Crystal record: Cd2Be2S3Se (Amm2)

Cd2Be2S3Se was built from Cd2Zn2S3Se (Amm2; itself made from CdS by substitution) by replacing Zn by Be.

How was it computed?
The geometry is from r2SCAN (our DFT code, 500 eV cutoff) under symmetry constraints. Single-point runs followed with the hybrid HSE06 (VASP). Values from PBEsol (our DFT code) and the machine-learned potential PET-OMAD-S follow a separate relaxation.

Computing times, on virtual CPUs of a shared AMD EPYC server
Method | k-points | One run
r2SCAN (our DFT code) | 7×4×4 | 47 s on 1 CPU
PBEsol (our DFT code) | 7×4×4 | 23 s on 1 CPU
mBJ (VASP) | 7×4×4 | not given
mBEEF (VASP) | 7×4×4 | not given
HSE06 (VASP) | 4×2×2 | not given
DD-PBE0 (VASP) | 4×2×2 | not given
PET-OMAD-S | n/a | under 1 s on 1 CPU
One run is the wall time to compute the 8-atom cell from scratch, at fixed geometry with those k-points, plus any analysis of its bands, orbitals and charges, which differs between methods. One run of DD-PBE0 (VASP) leaves out the run for its permittivity.

The formation energy's elemental references include the S8 molecule.

Where are the atoms?
The crystal is orthorhombic (Amm2). Its primitive cell in POSCAR format:
Cd2Be2S3Se
1.0
3.7415 0 0
0 3.781 5.68
0 -3.781 5.68
S Be Se Cd
3 2 1 2
Direct
0 0.8986 0.4011
0 0.4011 0.8986
0.5 0.3486 0.3486
0.5 0.489 0.0057
0.5 0.0057 0.489
0.5 0.8501 0.8501
0 0.0072 0.0072
0 0.4997 0.4997

Be has 3 S at 2.16 to 2.18 and 1 Se at 2.28 Å.

What does the calculation predict?
Property | r2SCAN | HSE06 | PBEsol | PET-OMAD-S
Band gap (eV) | 2.02 | 2.56 | 1.50 | n/a
Formation energy (eV/atom) | −0.891 | n/a | −0.743 | −0.745
Volume per atom (Å³) | 20.09 | n/a | 19.61 | 19.62
Mean static permittivity | 9.2 | n/a | 9.5 | n/a
Bulk modulus (GPa) | n/a | n/a | 73 | 71
Harmonic-mean electron mass (m_e) | 0.238 | n/a | 0.210 | n/a
Harmonic-mean hole mass (m_e) | 0.46 | n/a | 0.40 | n/a

In r2SCAN the gap is direct; the valence edge is mainly Se p; the conduction edge is mainly Cd s and S s.

What is known of its stability?
At 0 K, r2SCAN finds no imaginary vibration at the zone centre.